Hexagonal Rh3Co2B2C2 from first principles

The starting structure is that of Rh5B4 (P63/mmc), with the Rh on one of its sites replaced by Co, and the B on one of its sites replaced by C.

Method
VASP relaxed the atoms and the lattice in PBE, with PBE PAW potentials (B, C, Co, Rh_pv), a 520 eV cutoff, Gaussian smearing of 0.1 eV and 10×10×2 k-points along the computed cell's own vectors. The spins are collinear and spin–orbit coupling is left out, so no moment has an orbital part. An atom's moment is the part within a sphere round it, so the atoms' moments needn't add up to the cell's.

Computing times, on virtual CPUs of a shared server
Method | k-points | Work | Runs | Total CPU time
PBE (VASP) | 10×10×2 | 1 cell of 18 atoms, relaxed | 5 | 80 min
A total includes any relaxation, mostly from another method's geometry, and further runs for band edges, spin states, other properties or references, whose cells and meshes can differ.

The PBE formation energy is against the pure elements, each relaxed by the same method, and has no fitted corrections. In a test on known compounds, such values lay typically 0.05 eV per atom from measured enthalpies, and over 0.18 in one case of ten.

Results
Net spin moment of the 18-atom cell: PBE gives 0.00 μB
Formation energy: PBE gives 0.070 eV/atom
Volume: PBE gives 9.86 Å³ per atom

In PBE the state given has no atom with a moment of 0.1 μB or more, and no gap or one of under 0.1 eV. Its spins started with sizes of 2.5 μB on Co. The crystal was first relaxed from a start with parallel spins, and two other patterns of signs were then tried at that geometry. Both ended with much the same moments as the first. An order that wasn't tried may lie lower. The relaxation kept the symmetry of the atoms and their starting spins. Any distortions of under 0.02 Å were then averaged out.

As the formation energy is positive, the crystal is unstable against its elements in this method.

Structure
The crystal is hexagonal (P63/mmc). Its 18-atom cell in POSCAR format:
Rh3Co2B2C2
1.0
3.1999 0 0
-1.5999 2.7712 0
0 0 20.0207
B C Co Rh
4 4 4 6
Direct
0.6667 0.3333 0.3084
0.3333 0.6667 0.6916
0.6667 0.3333 0.1916
0.3333 0.6667 0.8084
0.6667 0.3333 0.1013
0.3333 0.6667 0.6013
0.3333 0.6667 0.8987
0.6667 0.3333 0.3987
0 0 0.8522
0 0 0.6478
0 0 0.3522
0 0 0.1478
0.6667 0.3333 0.945
0.6667 0.3333 0.555
0.6667 0.3333 0.75
0.3333 0.6667 0.445
0.3333 0.6667 0.055
0.3333 0.6667 0.25

Spin moments in μB, in the same order of atoms:
PBE: 0.00 0.00 0.00 0.00 0.00 0.00 0.00 0.00 0.00 0.00 0.00 0.00 0.00 0.00 0.00 0.00 0.00 0.00